Crystal record: La8Co3Pd (R-3m)

This crystal was built from La2Rh (R-3m) by replacing Rh by Pd, then replacing 75% of the Pd by Co in an ordered pattern.

We optimised the atoms and lattice with plane-wave PBEsol in VASP, keeping the symmetry. We then ran r2SCAN (Quantum ESPRESSO) on the result. For comparison we relaxed it with the machine-learned potential MACE-MPA-0 and SOGGA (VASP).

Computing times, on virtual CPUs of a shared Intel Xeon server
Method | k-points | One run
PBEsol (VASP) | 5×5×5 | not given
SOGGA (VASP) | 5×5×5 | not given
r2SCAN (Quantum ESPRESSO) | 5×5×5 | 8.1 min on 12 CPUs
MACE-MPA-0 | n/a | under 1 s on 1 CPU
One run is the wall time to compute the 12-atom cell from scratch, at fixed geometry with those k-points, plus any analysis of its bands, orbitals and charges, which differs between methods.

The properties listed below are for a state with no moment on Co. SOGGA is a GGA for solids, which keeps the gradient expansion to second order. The density of states is a broadened average over interpolated bands, and can be 20% or more from the value at the Fermi level itself.

Property | PBEsol | MACE-MPA-0 | r2SCAN | SOGGA
Formation energy (eV/atom) | −0.160 | −0.219 | n/a | −0.114
Volume per atom (Å³) | 28.35 | 30.74 | n/a | 27.48
Bulk modulus (GPa) | n/a | 30 | n/a | n/a
Density of states within 0.4 eV of E_F (states/eV per atom) | 1.03 | n/a | 0.91 | 1.01

It has no band gap in PBEsol.

At 0 K, MACE-MPA-0 finds no imaginary vibration at the zone centre. Its PBEsol energy of mixing from La2Pd and La2Co in the R-3m structure is −7 meV/atom.

The crystal is trigonal (R-3m). Its primitive cell in POSCAR format:
La8Co3Pd
1.0
4.1389 -2.3896 5.7334
-4.1389 -2.3896 5.7334
0 -4.7792 -5.7334
Co Pd La
3 1 8
Direct
0 0 0
0 0.5 0.5
0.5 0 0.5
0.5 0.5 0
0.7464 0.7464 0.7536
0.7728 0.2414 0.2586
0.2414 0.7728 0.2586
0.2414 0.2414 0.7272
0.2272 0.7586 0.7414
0.2536 0.2536 0.2464
0.7586 0.7586 0.2728
0.7586 0.2272 0.7414